Crystal record: La2Ir3Ge (R-3m)

La2Ir3Ge was built from La2Rh3Ge (R-3m) by replacing Rh by Ir.

How was it computed?
We optimised the atoms and lattice with plane-wave r2SCAN in our DFT code, keeping the symmetry. For comparison we relaxed it with the hybrid HSE06 (our DFT code), PBEsol (our DFT code) and the machine-learned potential PET-OMat-S.

Computing times, on virtual CPUs of a shared Intel Xeon server
Method | k-points | One run
r2SCAN (our DFT code) | 8×8×8 | 66 s on 1 CPU
r2SCAN (VASP) | 8×8×8 | not given
PBEsol (our DFT code) | 8×8×8 | 62 s on 1 CPU
rSCAN (VASP) | 8×8×8 | not given
HSE06 (our DFT code) | 7×7×7 | 53 s on 6 CPUs
PET-OMat-S | n/a | under 1 s on 1 CPU
One run is the wall time to compute the 6-atom cell from scratch, at fixed geometry with those k-points, plus any analysis of its bands, orbitals and charges, which differs between methods.

HSE06 tends to make a metal's bands too wide and its moments too large, so a GGA is often nearer to measurement. The density of states is a broadened average over interpolated bands, and can be 20% or more from the value at the Fermi level itself.

Where are the atoms?
{"space_group": "R-3m (No. 166, hexagonal axes)", "abc_angstrom": [5.692, 5.692, 12.269], "angles": [90, 90, 120], "sites": [["Ge", "3a", 0, 0, 0], ["Ir", "9d", 0, 0.5, 0.5], ["La", "6c", 0, 0, 0.3741]]}

What does the calculation predict?
Property | r2SCAN | HSE06 | PBEsol | PET-OMat-S
Formation energy (eV/atom) | −0.794 | −0.845 | −0.735 | −0.760
Volume per atom (Å³) | 19.13 | 18.94 | 18.62 | 19.34
Bulk modulus (GPa) | n/a | n/a | 165 | 146
Density of states at E_F (states/eV per atom) | 0.57 | 0.48 | 0.61 | n/a
Shear modulus (GPa) | n/a | n/a | 37 | 37
Highest phonon at Γ (cm⁻¹) | 213 | 221 | 229 | 216

It has no band gap in r2SCAN. It has none in HSE06 either. VdW-DF2 in the program VASP disagrees on the volume per atom, giving 21.39 Å³.

What is known of its stability?
At 0 K, r2SCAN finds no imaginary vibration at the zone centre, though vdW-DF2 in the program VASP finds it unstable, with imaginary vibration at the zone centre (down to 46i cm⁻¹).